Relaxed structures: Ba2CaTe3

In Ba2CaTe3, every Te atom was replaced by S or Se. Each began in the structure of Ba2CaTe3, and the atoms and the lattice relaxed within its symmetry.

Ba2CaTe3 (P-3m1), relaxed in SCAN+rVV10 (VASP):
{"group": "P-3m1", "cell": {"a": 4.81, "c": 11.797}, "sites": [["Ba", "2d", "1/3", "2/3", 0.3226], ["Ca", "1a", 0, 0, 0], ["Te", "1b", 0, 0, 0.5], ["Te", "2d", "1/3", "2/3", 0.8551]]}

Ba2CaS3 (P-3m1), relaxed in SCAN+rVV10 (VASP):
{"group": "P-3m1", "cell": {"a": 4.347, "c": 10.705}, "sites": [["Ba", "2d", "1/3", "2/3", 0.3215], ["Ca", "1a", 0, 0, 0], ["S", "1b", 0, 0, 0.5], ["S", "2d", "1/3", "2/3", 0.8568]]}

Ba2CaSe3 (P-3m1), relaxed in SCAN+rVV10 (VASP):
{"group": "P-3m1", "cell": {"a": 4.505, "c": 11.11}, "sites": [["Ba", "2d", "1/3", "2/3", 0.3222], ["Ca", "1a", 0, 0, 0], ["Se", "1b", 0, 0, 0.5], ["Se", "2d", "1/3", "2/3", 0.8558]]}

Ba2CaSe3 (P-3m1), held on the lattice of Ba2CaTe3, relaxed in SCAN+rVV10 (VASP):
{"group": "P-3m1", "cell": {"a": 4.81, "c": 11.797}, "sites": [["Ba", "2d", "1/3", "2/3", 0.324], ["Ca", "1a", 0, 0, 0], ["Se", "1b", 0, 0, 0.5], ["Se", "2d", "1/3", "2/3", 0.8524]]}
